Computed properties of LaTlO3 (P63/mmc)

This crystal was derived from LaInO3 (P63/mmc) by replacing In by Tl.

The geometry is from r2SCAN (500 eV cutoff) under symmetry constraints. Values from the hybrid HSE06 and PBEsol follow a separate relaxation.

Computing times, on virtual CPUs of a shared AMD EPYC server
Method | k-points | One run
r2SCAN | 8×8×2 | 28 s on 1 CPU
PBEsol | 8×8×2 | 16 s on 1 CPU
r2SCAN+D3(BJ) | 8×8×2 | 16 s on 1 CPU
r2SCANh | 6×6×2 | 50 s on 2 CPUs
HSE06 | 6×6×2 | 44 s on 2 CPUs
One run is the wall time to compute the 10-atom cell from scratch, at fixed geometry with those k-points, plus any analysis of its bands, orbitals and charges, which differs between methods. Semilocal runs correct the energies, forces and stresses of r2SCANh and HSE06 for a coarse k-mesh, and a single run's time leaves them out.

A machine-learned potential finds that this structure, once disturbed, distorts and gains at least 11 meV per atom. Spin-orbit coupling is left out of the properties listed below, though the crystal holds Tl. The HSE06 k-mesh is coarse, which can put its gap about 0.05 eV off.

The crystal is hexagonal (P63/mmc). Its primitive cell in POSCAR format:
LaTlO3
1.0
1.9768 3.424 0
1.9768 -3.424 0
0 0 -12.2181
O Tl La
6 2 2
Direct
0 0 0.25
0 0 0.75
0.3333 0.6667 0.0752
0.6667 0.3333 0.9248
0.6667 0.3333 0.5752
0.3333 0.6667 0.4248
0.3333 0.6667 0.25
0.6667 0.3333 0.75
0 0 0
0 0 0.5

La has 8 O at 2.46 to 3.05 Å; Tl has 5 O at 2.14 to 2.28 Å.

Band gap (eV): r2SCAN gives 1.56, HSE06 gives 2.42, PBEsol gives 1.25
Formation energy (eV/atom): r2SCAN gives −2.270, HSE06 gives −2.104, PBEsol gives −2.124
Volume per atom (Å³): r2SCAN gives 16.54, HSE06 gives 16.37, PBEsol gives 16.27
Bulk modulus (GPa): HSE06 gives 130, PBEsol gives 125
Harmonic-mean electron mass (m_e): r2SCAN gives 0.383, HSE06 gives 0.378, PBEsol gives 0.357
Harmonic-mean hole mass (m_e): HSE06 gives 2.97

In r2SCAN the gap is indirect; the valence edge is mainly O p; the conduction edge is mainly Tl s and O p.

At 0 K, r2SCAN finds it unstable, with imaginary vibration at the zone centre (down to 47i cm⁻¹).